Computed properties of YInAl2O6 (Imm2)

This crystal was built from YAlO3 (Imma; itself made from LaAlO3 by substitution) by replacing 50% of the Y by In in an ordered pattern.

PBE: plane-wave DFT (VASP), gave the structure
PBE0@PBE: hybrid DFT (GPAW), at the PBE geometry
SevenNet-l3i5+D3(BJ): machine-learned potential, relaxed for itself

Computing times, on virtual CPUs of a shared server
Method | k-points | One run
PBE (VASP) | 7×7×7 | not given
r2SCAN (VASP) | 7×7×7 | not given
PBE0@PBE (GPAW) | 4×4×4 | 4.9 min on 4 CPUs
SevenNet-l3i5+D3(BJ) | n/a | under 1 s on 1 CPU
One run is the wall time to compute the 10-atom cell from scratch, at fixed geometry with those k-points, plus any analysis of its bands, orbitals and charges, which differs between methods.

The crystal is orthorhombic (Imm2). Its primitive cell in extended XYZ format, in Å:
10
Lattice="-2.6437 3.7777 2.5947 2.6437 -3.7777 2.5947 2.6437 3.7777 -2.5947" pbc="T T T"
O 1.29 4.217 1.263
O 1.354 0.439 3.857
O 1.29 -0.439 1.263
O 3.998 -0.439 1.263
O 2.644 1.889 0.616
O 0 1.889 2.084
Al 0 0.031 2.588
Al 0 3.746 2.588
In 0 5.667 0.135
Y 2.644 -1.889 2.506

Y has 5 O at 2.17 to 2.34 Å; Al has 6 O at 1.90 to 2.02 Å; In has 5 O at 2.11 to 2.24 Å.

At 0 K, SevenNet-l3i5+D3(BJ) finds it unstable, with imaginary vibration in a supercell of 80 atoms (down to 124i cm⁻¹). Its PBE energy of mixing from YAlO3 and InAlO3 in the Imma structure is +11 meV/atom.

Property | Method and value
Band gap (eV) | PBE gives 2.29, PBE0@PBE gives 4.54
Formation energy (eV/atom) | PBE gives −2.746, SevenNet-l3i5+D3(BJ) gives −2.841
Volume per atom (Å³) | PBE gives 10.37, SevenNet-l3i5+D3(BJ) gives 10.16
Bulk modulus (GPa) | SevenNet-l3i5+D3(BJ) gives 191
Harmonic-mean electron mass (m_e) | PBE gives 0.372

In PBE the gap is nearly direct; the valence edge is mainly O p; the conduction edge is mainly In s and O p.